Computed properties of RbHg2AlTe4 (I222)

This crystal was derived from RbHg2InTe4 (I222) by replacing In by Al.

How was it computed?
The geometry is from r2SCAN (VASP, 450 eV cutoff) under symmetry constraints. Single-point runs followed with G0W0@PBEsol (VASP). Values from PBEsol (GPAW) follow a separate relaxation.

Computing times, on virtual CPUs of a shared Intel Xeon server
Method | k-points | One run
r2SCAN (VASP) | 4×4×4 | not given
PBEsol (GPAW) | 4×4×4 | 1.8 min on 2 CPUs
MGGAC (VASP) | 4×4×4 | not given
rSCAN (GPAW) | 4×4×4 | 4.4 min on 2 CPUs
DSH (VASP) | 3×3×3 | not given
HSE06 (VASP) | 2×2×2 | not given
G0W0@PBEsol (VASP) | 2×2×2 | not given
evGW@r2SCAN (VASP) | 2×2×2 | not given
One run is the wall time to compute the 8-atom cell from scratch, at fixed geometry with those k-points, plus any analysis of its bands, orbitals and charges, which differs between methods. One run of DSH (VASP) leaves out the run for its permittivity. Semilocal runs correct the energies, forces and stresses of HSE06 (VASP) for a coarse k-mesh, and a single run's time leaves them out.

The G0W0@PBEsol gap is rough, as its basis and k-mesh aren't fully converged. Spin-orbit coupling is left out of the properties listed below, though the crystal holds Hg and Te.

What does the calculation predict?
Property | r2SCAN | G0W0@PBEsol | PBEsol
Band gap (eV) | 1.43 | 2.00 | 0.99
Formation energy (eV/atom) | −0.573 | n/a | −0.423
Volume per atom (Å³) | 38.12 | n/a | 35.64
Bulk modulus (GPa) | 14 | n/a | 16
Harmonic-mean electron mass (m_e) | 0.242 | n/a | 0.205
Harmonic-mean hole mass (m_e) | 0.96 | n/a | 0.75

In r2SCAN the gap is indirect; the valence edge is mainly Te p. evGW@r2SCAN tends to overestimate gaps. The self-consistent evGW@r2SCAN in the program VASP gives a band gap of 2.53 eV. The machine-learned potential PET-OMAD-S+D3(BJ) disagrees on the volume per atom, giving 32.40 Å³.

What is known of its stability?
At 0 K, PBEsol finds no imaginary vibration at the zone centre, though the machine-learned potential PET-OMAD-S+D3(BJ) finds it unstable against strain.

Where are the atoms?
The crystal is orthorhombic, I222 (No. 23), with a = 7.242 Å, b = 8.887 Å, c = 9.476 Å. Its sites are Rb 2a (0, 0, 0); Al 2c (0, 0, 1/2); Te 8k (0.205, 0.180, 0.344); Hg 4j (0, 1/2, 0.170).